LiPt2CrO4 (P4/nmm)

The starting structure is that of LiPd2BiO4 (P4/nmm), with Bi replaced by Cr, and Pd replaced by Pt.

Method
VASP relaxed the atoms and the lattice in PBE+U, with PBE PAW potentials (Li_sv, O, Cr_pv, Pt), a 520 eV cutoff, Gaussian smearing of 0.05 eV, U = 3.7 eV on Cr d and 3×3×6 k-points along the computed cell's own vectors. r2SCAN was run once at that geometry, with no U, from the same starting spins. Its potential for Cr has the 3p shell in the core. The spins are collinear and spin–orbit coupling is left out, so no moment has an orbital part. An atom's moment is the part within a sphere round it, so the atoms' moments needn't add up to the cell's. In a test, such moments on V to Ni lay typically 0.2 to 0.4 μB from measured ordered moments. In a test, a search of spin orders like the one below ended with antiparallel spins for three in four known antiferromagnets, and with parallel ones for seven in eight ferromagnets.

Computing times, on virtual CPUs of a shared Intel Xeon server
Method | k-points | Work | Runs | Total CPU time
PBE+U (VASP) | 3×3×6 | 1 cell of 16 atoms, relaxed | 6 | 33 min
r2SCAN (VASP) | 3×3×6 | 1 cell of 16 atoms, fixed geometry | 1 | 11 min
A total includes any relaxation, mostly from another method's geometry, and further runs for band edges, spin states, other properties or references, whose cells and meshes can differ.

In a metal, r2SCAN tends to overstate moments. The PBE+U formation energy is against the pure elements, each relaxed by the same method but with no U on Cr. It includes the fitted corrections of Wang et al. (2021) that the Materials Project uses: −0.687 eV for each O and −1.999 eV for each Cr. In a test on known compounds, such values lay typically 0.05 eV per atom from measured enthalpies, and over 0.18 in one case of ten. It doesn't show whether the crystal is stable against other compounds.

Structure
The crystal is tetragonal, P4/nmm (No. 129, origin choice 1), with a = 6.912 Å, c = 4.283 Å. These and the sites are of the conventional cell, and the computed one has 16 atoms.

Element | Site | Position | Spin moment in PBE+U (μB) | Spin moment in r2SCAN (μB)
Li | 2b | 0, 0, 1/2 | 0.00 | 0.00
O | 8i | 0, 0.2289, 0.2439 | −0.08 | −0.06
Cr | 2c | 0, 1/2, 0.4300 | 3.50 | 3.30
Pt | 4d | 1/4, 1/4, 0 | −0.18 | −0.11

Results
Property | Method and value
Net spin moment of the 16-atom cell | PBE+U gives 6.00 μB, r2SCAN gives 6.00 μB
Formation energy | PBE+U gives −1.352 eV/atom
Volume | PBE+U gives 12.79 Å³ per atom

In PBE+U the state given has parallel spins, and no gap or one of under 0.1 eV. Its spins started with sizes of 4 μB on Cr. The crystal was first relaxed from a start with parallel spins, and one other pattern of signs was then tried at that geometry. The first state is the one given. The other had antiparallel spins that cancel, and lay 86 meV per atom of Cr above it. An order that wasn't tried may lie lower. The relaxation kept the symmetry of the atoms and their starting spins. Any distortions of under 0.02 Å were then averaged out.